Li3Nb3Fe2OsSn3 (Imm2)

This crystal was modelled from LiNbFeSn (F-43m) by replacing 33.3% of the Fe by Os in an ordered pattern.

HSE06: hybrid DFT (our DFT code), gave the structure
r2SCAN: meta-GGA DFT (our DFT code), relaxed for itself
MACE-MPA-0: machine-learned potential, relaxed for itself
LAK: meta-GGA DFT (VASP), relaxed for itself

Computing times, on virtual CPUs of a shared AMD EPYC server
Method | k-points | One run
HSE06 (our DFT code) | 4×4×4 | 97 s on 2 CPUs
r2SCAN (our DFT code) | 6×6×6 | 1.9 min on 1 CPU
LAK (VASP) | 6×6×6 | not given
mBEEF (VASP) | 6×6×6 | not given
N12-SX (VASP) | 3×3×3 | not given
MACE-MPA-0 | n/a | under 1 s on 1 CPU
One run is the wall time to compute the 12-atom cell from scratch, at fixed geometry with those k-points, plus any analysis of its bands, orbitals and charges, which differs between methods. Semilocal runs correct the energies, forces and stresses of HSE06 (our DFT code) for a coarse k-mesh, and a single run's time leaves them out.

The properties listed below are for a state with no moment on Fe. Spin-orbit coupling is left out of the properties listed below, though the crystal holds Os. The HSE06 k-mesh is coarse, which can put its gap about 0.05 eV off.

data_Li3Nb3Fe2OsSn3
_symmetry_space_group_name_H-M 'Imm2'
_symmetry_Int_Tables_number 44
_cell_length_a 4.354
_cell_length_b 13.04
_cell_length_c 6.168
_cell_angle_alpha 90
_cell_angle_beta 90
_cell_angle_gamma 90
loop_
_atom_site_label
_atom_site_fract_x
_atom_site_fract_y
_atom_site_fract_z
Li1 0 0 0.9988
Li2 0 0.3394 0.0007
Os1 0 0 0.501
Fe1 0 0.3323 0.499
Nb1 0 0.5 0.2576
Nb2 0 0.1698 0.2468
Sn1 0.5 0 0.2367
Sn2 0 0.171 0.7564

Property | HSE06 | r2SCAN | MACE-MPA-0 | LAK
Band gap (eV) | 1.07 | 0.70 | n/a | 0.83
Formation energy (eV/atom) | −0.081 | −0.189 | −0.219 | −0.087
Volume per atom (Å³) | 14.59 | 14.86 | 14.82 | 15.44
Bulk modulus (GPa) | n/a | n/a | 163 | n/a
Shear modulus (GPa) | n/a | n/a | 78 | n/a
Debye temperature from elasticity (K) | n/a | n/a | 399 | n/a

In HSE06 the gap is indirect.

At 0 K, HSE06 finds no imaginary vibration at the zone centre. Its HSE06 energy of mixing from LiNbFeSn and LiNbOsSn in the F-43m structure is +7 meV/atom.